Relaxed structures: HfSnO4

Films of HfSnO4 with (100) faces were cut to different thicknesses. Each has the bulk's composition, and bare surfaces. Indices refer to the conventional cell of the ordered crystal (Cmmm). On the tetragonal axes of the simpler crystal in which Sn and Hf aren't told apart, (100) is of the type {110}. The in-plane lattice was held at the bulk's, and all atoms relaxed.

HfSnO4 (Cmmm), relaxed in optB88-vdW (CP2K):
{"group": "Cmmm", "cell": {"a": 6.819, "b": 6.866, "c": 3.24}, "sites": [["Hf", "2a", 0, 0, 0], ["O", "4h", 0.1917, 0, 0.5], ["O", "4i", 0, 0.304, 0], ["Sn", "2c", 0, 0.5, 0.5]]}

The (100) surface of HfSnO4 (Cmmm), 6.8 Å film, relaxed in r2SCAN (VASP):
12
Lattice="3.1975 0 0 0 6.8191 0 0 0 19.015" pbc="T T F"
O 1.599 3.41 6.357
Hf 0 3.41 7.467
O 0 1.278 7.693
O 0 5.541 7.693
Sn 1.599 0 8.071
O 1.599 3.41 8.981
O 1.599 0 10.034
Sn 1.599 3.41 10.944
O 0 2.132 11.322
O 0 4.687 11.322
Hf 0 0 11.548
O 1.599 0 12.658

The (100) surface of HfSnO4 (Cmmm), 6.8 Å film, relaxed in optB88-vdW (CP2K):
12
Lattice="3.2399 0 0 0 6.8662 0 0 0 19.015" pbc="T T F"
O 1.62 3.433 6.356
Hf 0 3.433 7.443
O 0 1.3 7.679
O 0 5.566 7.679
Sn 1.62 0 8.072
O 1.62 3.433 8.958
O 1.62 0 10.057
Sn 1.62 3.433 10.943
O 0 2.133 11.336
O 0 4.733 11.336
Hf 0 0 11.572
O 1.62 0 12.659

The (100) surface of HfSnO4 (Cmmm), 10.2 Å film, relaxed in r2SCAN (VASP):
18
Lattice="3.1975 0 0 0 6.8191 0 0 0 22.4021" pbc="T T F"
O 1.599 3.41 6.544
O 0 1.264 7.624
O 0 5.555 7.624
Hf 0 3.41 7.672
Sn 1.599 0 7.884
O 1.599 3.41 9.156
O 1.599 0 9.877
Hf 0 0 11.201
O 0 2.044 11.201
Sn 1.599 3.41 11.201
O 0 4.775 11.201
O 1.599 0 12.525
O 1.599 3.41 13.246
Sn 1.599 0 14.518
Hf 0 3.41 14.73
O 0 1.264 14.778
O 0 5.555 14.778
O 1.599 3.41 15.858

The (100) surface of HfSnO4 (Cmmm), 10.2 Å film, relaxed in optB88-vdW (CP2K):
18
Lattice="3.2399 0 0 0 6.8662 0 0 0 22.4021" pbc="T T F"
O 1.62 3.433 6.541
O 0 1.285 7.604
Hf 0 3.433 7.648
O 0 5.582 7.604
Sn 1.62 0 7.866
O 1.62 3.433 9.125
O 1.62 0 9.887
Hf 0 0 11.201
O 0 2.045 11.201
Sn 1.62 3.433 11.201
O 0 4.822 11.201
O 1.62 0 12.516
O 1.62 3.433 13.277
Sn 1.62 0 14.536
O 0 1.285 14.798
Hf 0 3.433 14.754
O 0 5.582 14.798
O 1.62 3.433 15.862

The (100) surface of HfSnO4 (Cmmm), 13.5 Å film, relaxed in r2SCAN (VASP):
24
Lattice="3.1975 0 0 0 6.8191 0 0 0 25.7892" pbc="T T F"
O 1.599 3.41 6.44
Hf 0 3.41 7.562
O 0 1.267 7.674
O 0 5.552 7.674
Sn 1.599 0 7.987
O 1.599 3.41 9.05
O 1.599 0 9.972
Sn 1.599 3.41 11.057
O 0 2.068 11.185
O 0 4.752 11.185
Hf 0 0 11.351
O 1.599 0 12.617
O 1.599 3.41 13.173
Hf 0 3.41 14.438
O 0 1.342 14.604
O 0 5.477 14.604
Sn 1.599 0 14.732
O 1.599 3.41 15.817
O 1.599 0 16.739
Sn 1.599 3.41 17.802
O 0 2.142 18.115
O 0 4.677 18.115
Hf 0 0 18.227
O 1.599 0 19.35

The (100) surface of HfSnO4 (Cmmm), 13.5 Å film, relaxed in PBEsol (Quantum ESPRESSO):
24
Lattice="3.1974 0 0 0 6.8242 0 0 0 25.7892" pbc="T T F"
O 1.599 3.412 6.437
Hf 0 3.412 7.554
O 0 1.273 7.662
O 0 5.552 7.662
Sn 1.599 0 7.989
O 1.599 3.412 9.037
O 1.599 0 9.98
Sn 1.599 3.412 11.048
O 0 2.065 11.183
O 0 4.759 11.183
Hf 0 0 11.358
O 1.599 0 12.612
O 1.599 3.412 13.177
Hf 0 3.412 14.432
O 0 1.347 14.606
O 0 5.477 14.606
Sn 1.599 0 14.742
O 1.599 3.412 15.81
O 1.599 0 16.753
Sn 1.599 3.412 17.8
O 0 2.14 18.127
O 0 4.685 18.127
Hf 0 0 18.235
O 1.599 0 19.352

The (100) surface of HfSnO4 (Cmmm), 13.5 Å film, relaxed in optB88-vdW (CP2K):
24
Lattice="3.2399 0 0 0 6.8662 0 0 0 25.7892" pbc="T T F"
O 1.62 3.433 6.418
Hf 0 3.433 7.518
O 0 1.289 7.657
O 0 5.577 7.657
Sn 1.62 0 7.975
O 1.62 3.433 9.003
O 1.62 0 9.981
Sn 1.62 3.433 11.029
O 0 2.072 11.186
O 0 4.794 11.186
Hf 0 0 11.359
O 1.62 0 12.596
O 1.62 3.433 13.193
Hf 0 3.433 14.431
O 0 1.361 14.603
O 0 5.505 14.603
Sn 1.62 0 14.76
O 1.62 3.433 15.808
O 1.62 0 16.787
Sn 1.62 3.433 17.814
O 0 2.144 18.133
O 0 4.723 18.133
Hf 0 0 18.271
O 1.62 0 19.371

The (100) surface of HfSnO4 (Cmmm), 16.9 Å film, relaxed in r2SCAN (VASP):
30
Lattice="3.1975 0 0 0 6.8191 0 0 0 29.1763" pbc="T T F"
O 1.599 3.41 6.498
O 0 1.266 7.634
Hf 0 3.41 7.622
O 0 5.553 7.634
Sn 1.599 0 7.918
O 1.599 3.41 9.113
O 1.599 0 9.905
Sn 1.599 3.41 11.142
O 0 2.064 11.208
O 0 4.755 11.208
Hf 0 0 11.262
O 1.599 0 12.534
O 1.599 3.41 13.256
Sn 1.599 0 14.588
O 0 1.321 14.588
Hf 0 3.41 14.588
O 0 5.499 14.588
O 1.599 3.41 15.92
O 1.599 0 16.642
Hf 0 0 17.914
O 0 2.064 17.968
Sn 1.599 3.41 18.034
O 0 4.755 17.968
O 1.599 0 19.272
O 1.599 3.41 20.063
Sn 1.599 0 21.258
O 0 1.266 21.542
O 0 5.553 21.542
Hf 0 3.41 21.554
O 1.599 3.41 22.679

The (100) surface of HfSnO4 (Cmmm), 16.9 Å film, relaxed in PBEsol (Quantum ESPRESSO):
30
Lattice="3.1974 0 0 0 6.8242 0 0 0 29.1763" pbc="T T F"
O 1.599 3.412 6.508
O 0 1.271 7.622
Hf 0 3.412 7.627
O 0 5.553 7.622
Sn 1.599 0 7.916
O 1.599 3.412 9.11
O 1.599 0 9.909
Sn 1.599 3.412 11.143
O 0 2.06 11.211
O 0 4.764 11.211
Hf 0 0 11.263
O 1.599 0 12.526
O 1.599 3.412 13.264
Sn 1.599 0 14.588
O 0 1.325 14.588
Hf 0 3.412 14.588
O 0 5.499 14.588
O 1.599 3.412 15.912
O 1.599 0 16.65
Hf 0 0 17.913
O 0 2.06 17.965
Sn 1.599 3.412 18.033
O 0 4.764 17.965
O 1.599 0 19.267
O 1.599 3.412 20.066
Sn 1.599 0 21.26
Hf 0 3.412 21.549
O 0 1.271 21.554
O 0 5.553 21.554
O 1.599 3.412 22.668

The (100) surface of HfSnO4 (Cmmm), 16.9 Å film, relaxed in optB88-vdW (CP2K):
30
Lattice="3.2399 0 0 0 6.8662 0 0 0 29.1763" pbc="T T F"
O 1.62 3.433 6.463
O 0 1.287 7.603
Hf 0 3.433 7.567
O 0 5.58 7.603
Sn 1.62 0 7.889
O 1.62 3.433 9.053
O 1.62 0 9.9
Sn 1.62 3.433 11.108
Hf 0 0 11.247
O 0 2.065 11.181
O 0 4.801 11.181
O 1.62 0 12.502
O 1.62 3.433 13.268
Sn 1.62 0 14.588
O 0 1.337 14.588
Hf 0 3.433 14.588
O 0 5.529 14.588
O 1.62 3.433 15.908
O 1.62 0 16.674
Hf 0 0 17.929
O 0 2.065 17.995
O 0 4.801 17.995
Sn 1.62 3.433 18.068
O 1.62 0 19.277
O 1.62 3.433 20.123
Sn 1.62 0 21.287
O 0 1.287 21.573
Hf 0 3.433 21.609
O 0 5.58 21.573
O 1.62 3.433 22.713
